Relaxed structures: Au3Zn

The amount of Pt in Au3Zn was varied, by putting it in place of one Au atom (next to 9 Au and 3 Zn) in cells of 36, 16 and 8 atoms. In each cell the atoms and the lattice relaxed.

Au3Zn (R-3m), relaxed in r2SCAN:
{"group": "R-3m", "cell": {"a": 2.944, "c": 26.824}, "sites": [["Au", "3a", 0, 0, 0], ["Au", "6c", 0, 0, 0.2434], ["Zn", "3b", 0, 0, 0.5]]}

Au3Zn (R-3m), relaxed in PBEsol:
{"group": "R-3m", "cell": {"a": 2.909, "c": 26.734}, "sites": [["Au", "3a", 0, 0, 0], ["Au", "6c", 0, 0, 0.2441], ["Zn", "3b", 0, 0, 0.5]]}

Pt substituting for Au (next to 9 Au and 3 Zn) in Au3Zn (R-3m), 3.7% Pt, relaxed in r2SCAN:
36
Lattice="8.9739 0.2465 -0.1052 4.2735 -7.4019 0 -1.4126 -0.8156 -8.9019" pbc="T T T"
Au 7.416 -5.587 -8.966
Au 4.426 -5.668 -8.934
Au 3.009 -3.197 -8.902
Au 1.578 -0.735 -8.934
Au 7.347 -7.279 -6.561
Au 10.331 -7.19 -6.609
Au 5.916 -4.802 -6.561
Au 8.91 -4.725 -6.588
Au 7.486 -2.262 -6.609
Au 4.343 -7.362 -6.536
Au 2.926 -4.897 -6.487
Au 1.496 -2.42 -6.487
Au 4.514 -2.329 -6.53
Zn 5.848 -6.493 -4.497
Zn 8.836 -6.406 -4.522
Zn 11.821 -6.367 -4.54
Zn 4.43 -4.031 -4.477
Zn 7.417 -3.949 -4.522
Zn 10.399 -3.866 -4.539
Zn 2.998 -1.55 -4.477
Zn 6.029 -1.454 -4.507
Zn 8.944 -1.383 -4.54
Pt 7.474 -0.62 -2.566
Au 7.337 -5.633 -2.458
Au 10.333 -5.553 -2.479
Au 8.904 -3.078 -2.479
Au 4.343 -5.723 -2.415
Au 2.937 -3.239 -2.417
Au 5.921 -3.157 -2.445
Au 1.488 -0.779 -2.415
Au 4.5 -0.695 -2.445
Au 7.408 -2.291 -0.099
Au 5.993 0.159 -0.099
Au 8.947 0.231 -0.141
Au 2.857 -4.925 0.001
Au 1.437 -2.466 0.001

Pt substituting for Au (next to 9 Au and 3 Zn) in Au3Zn (R-3m), 3.7% Pt, relaxed in PBEsol:
36
Lattice="8.8417 0.2224 -0.1134 4.2283 -7.3236 0 -1.3818 -0.7978 -8.8909" pbc="T T T"
Au 7.33 -5.533 -8.962
Au 1.443 -5.673 -8.889
Au 4.382 -5.605 -8.927
Au 0.037 -3.238 -8.889
Au 2.979 -3.163 -8.901
Au 1.565 -0.726 -8.927
Au 7.259 -7.207 -6.574
Au 10.2 -7.128 -6.622
Au 5.845 -4.758 -6.574
Au 8.794 -4.687 -6.604
Au 4.452 -2.312 -6.552
Au 7.384 -2.25 -6.622
Au 4.299 -7.283 -6.546
Au 2.899 -4.843 -6.504
Au 1.483 -2.392 -6.504
Zn 5.78 -6.428 -4.493
Zn 8.726 -6.349 -4.521
Zn 11.667 -6.314 -4.542
Zn 4.376 -3.988 -4.476
Zn 7.321 -3.916 -4.521
Zn 10.263 -3.84 -4.545
Zn 2.962 -1.54 -4.476
Zn 5.944 -1.451 -4.507
Zn 8.822 -1.386 -4.542
Au 10.199 -5.507 -2.466
Au 8.787 -3.061 -2.466
Pt 7.375 -0.625 -2.54
Au 4.299 -5.66 -2.397
Au 7.248 -5.58 -2.44
Au 2.903 -3.206 -2.394
Au 5.846 -3.131 -2.43
Au 1.476 -0.77 -2.397
Au 4.44 -0.696 -2.43
Au 7.306 -2.282 -0.102
Au 5.904 0.144 -0.102
Au 8.821 0.21 -0.145

Pt substituting for Au (next to 9 Au and 3 Zn) in Au3Zn (R-3m), 8.33% Pt, relaxed in r2SCAN:
{"group": "R3m", "cell": {"a": 5.856, "c": 26.824}, "sites": [["Au", "3a", 0, 0, 0.2419], ["Au", "3a", 0, 0, 0.9997], ["Au", "9b", 0.0004, 0.5002, 0.2438], ["Au", "9b", 0.1669, 0.3337, 0.0894], ["Au", "9b", 0.1673, 0.3347, 0.334], ["Pt", "3a", 0, 0, 0.7591], ["Zn", "3a", 0, 0, 0.5], ["Zn", "9b", 0.0057, 0.5029, 0.4992]]}

Pt substituting for Au (next to 9 Au and 3 Zn) in Au3Zn (R-3m), 8.33% Pt, relaxed in PBEsol:
{"group": "R3m", "cell": {"a": 5.783, "c": 26.774}, "sites": [["Au", "3a", 0, 0, 0.2431], ["Au", "3a", 0, 0, 0.9998], ["Au", "9b", 0.0003, 0.5002, 0.2443], ["Au", "9b", 0.1668, 0.3336, 0.0889], ["Au", "9b", 0.1673, 0.3346, 0.334], ["Pt", "3a", 0, 0, 0.758], ["Zn", "3a", 0, 0, 0.4999], ["Zn", "9b", 0.005, 0.5025, 0.4992]]}

Pt substituting for Au (next to 9 Au and 3 Zn) in Au3Zn (R-3m), 16.7% Pt, relaxed in r2SCAN:
8
Lattice="2.911 0 0 -1.4555 2.521 0 1.4555 -0.8403 17.8992" pbc="T T T"
Au 2.911 0 0.012
Au 1.456 0.84 2.477
Zn 0 1.681 4.584
Pt 2.911 0 6.525
Au 1.456 0.84 8.888
Au 0 1.681 11.304
Zn 2.911 0 13.387
Au 1.456 0.84 15.471

Pt substituting for Au (next to 9 Au and 3 Zn) in Au3Zn (R-3m), 16.7% Pt, relaxed in PBEsol:
8
Lattice="2.8791 0 0 -1.4395 2.4933 0 1.4395 -0.8311 17.8289" pbc="T T T"
Au 2.879 0 0.014
Au 1.44 0.831 2.441
Zn 0 1.662 4.552
Pt 2.879 0 6.516
Au 1.44 0.831 8.855
Au 0 1.662 11.247
Zn 2.879 0 13.341
Au 1.44 0.831 15.434
